Monoclinic PoTeSe4 from first principles

PoTeSe4 was built from TeSe2 (P21) by replacing 50% of the Te by Po in an ordered pattern.

Structure relaxed by r2SCAN+D3(BJ) in our DFT code. Relaxed separately: the hybrid HSE06+D3(BJ) (our DFT code) and rVV10 (our DFT code).

Computing times, on virtual CPUs of a shared AMD EPYC server
Method | k-points | One run
r2SCAN+D3(BJ) (our DFT code) | 4×4×3 | 1.8 min on 2 CPUs
r2SCAN+D3(BJ) (VASP) | 4×4×3 | not given
rVV10 (our DFT code) | 4×4×3 | 78 s on 2 CPUs
r2SCAN (VASP) | 4×4×3 | not given
DD-RSH-CAM (our DFT code) | 2×2×2 | 91 s on 2 CPUs
HSE06+D3(BJ) (our DFT code) | 3×3×2 | 1.7 min on 4 CPUs
One run is the wall time to compute the 12-atom cell from scratch, at fixed geometry with those k-points, plus any analysis of its bands, orbitals and charges, which differs between methods. One run of DD-RSH-CAM (our DFT code) leaves out the run for its permittivity. Semilocal runs correct the energies, forces and stresses of HSE06+D3(BJ) (our DFT code) for a coarse k-mesh, and a single run's time leaves them out.

Spin-orbit coupling is left out of the properties listed below, though the crystal holds Te. Spin-orbit coupling splits the 6p bands of Po by 2 eV or more, so the gaps, masses and densities of states of a method without it are rough. HSE06+D3(BJ) (our DFT code): In tests on layered crystals, this functional made a layer's own lattice about 1% too small, and put the layers about 3% too close. The HSE06+D3(BJ) k-mesh is coarse, which can put its gap about 0.05 eV off.

The crystal is monoclinic, C2 (No. 5), with a = 10.780 Å, b = 8.279 Å, c = 7.818 Å, β = 92.0°. Its sites are Se 4c (0.3271, 0.042, 0.113), 4c (0.1731, 0.293, 0.382), 4c (0.3322, 0.547, 0.112), 4c (0.3321, 0.297, 0.609); Te 2b (0, 0.001, 1/2), 2a (0, 0.251, 0); Po 2a (0, 0.756, 0), 2b (0, 0.505, 1/2).

At 0 K, r2SCAN+D3(BJ) finds no imaginary vibration at the zone centre. Its r2SCAN+D3(BJ) energy of mixing from TeSe2 and PoSe2 in the C2 structure is +7 meV/atom.

Band gap (eV): r2SCAN+D3(BJ) gives 0.79, HSE06+D3(BJ) gives 0.97, rVV10 gives 0.32
Formation energy (eV/atom): r2SCAN+D3(BJ) gives −0.032, HSE06+D3(BJ) gives −0.033, rVV10 gives −0.031
Volume per atom (Å³): r2SCAN+D3(BJ) gives 29.06, HSE06+D3(BJ) gives 26.90, rVV10 gives 29.52
Bulk modulus (GPa): rVV10 gives 30
Harmonic-mean electron mass (m_e): r2SCAN+D3(BJ) gives 0.145, HSE06+D3(BJ) gives 0.117, rVV10 gives 0.078

In r2SCAN+D3(BJ) the gap is indirect; the valence edge is mainly Se p, Po p and Te p.